Crystal record: Zn2SnPbAs2Sb2 (P1)

Zn2SnPbAs2Sb2 was modelled from ZnSnAsSb (I212121) by replacing 50% of the Sn by Pb in an ordered pattern, then rearranging the Zn and Sn atoms into a pattern of space group P1.

How was it computed?
r2SCAN: meta-GGA DFT (VASP), gave the structure
PBEsol: plane-wave DFT (VASP), relaxed for itself
PET-OMAD-S: machine-learned potential, relaxed for itself

Computing times, on virtual CPUs of a shared Intel Xeon server
Method | k-points | One run
r2SCAN (VASP) | 5×5×4 | not given
r2SCAN (GPAW) | 5×5×4 | 29 min on 8 CPUs
PBEsol (VASP) | 5×5×4 | not given
PET-OMAD-S | n/a | under 1 s on 1 CPU
One run is the wall time to compute the 16-atom cell from scratch, at fixed geometry with those k-points, plus any analysis of its bands, orbitals and charges, which differs between methods.

The density of states is a broadened average over interpolated bands, and can be 20% or more from the value at the Fermi level itself.

Where are the atoms?
Triclinic, P1 (No. 1), with a = 7.540 Å, b = 7.540 Å, c = 8.676 Å, α = 89.9°, β = 90.0°, γ = 70.6°
Zn (0.754, 0.524, 0.631), (0.258, 0.488, 0.867), (0.717, 0.988, 0.377), (0.733, 0.998, 0.868)
Sn (0.264, 0.002, 0.122), (0.251, 0.486, 0.380)
As (0.108, 0.394, 0.636), (0.636, 0.893, 0.121), (0.655, 0.867, 0.626), (0.134, 0.380, 0.113)
Pb (0.272, 0.005, 0.635), (0.738, 0.505, 0.119)
Sb (0.104, 0.857, 0.882), (0.644, 0.354, 0.401), (0.621, 0.362, 0.847), (0.095, 0.883, 0.375)

What is known of its stability?
At 0 K, PET-OMAD-S finds no imaginary vibration at the zone centre. In r2SCAN another ordering, of space group C2, lies 15 meV/atom lower.

What does the calculation predict?
Property | Method and value
Formation energy (eV/atom) | r2SCAN gives −0.092, PBEsol gives 0.018, PET-OMAD-S gives 0.019
Volume per atom (Å³) | r2SCAN gives 29.07, PBEsol gives 28.63, PET-OMAD-S gives 28.54
Bulk modulus (GPa) | PET-OMAD-S gives 48
Density of states within 0.4 eV of E_F (states/eV per atom) | r2SCAN gives 0.14, PBEsol gives 0.19

It has no band gap in r2SCAN.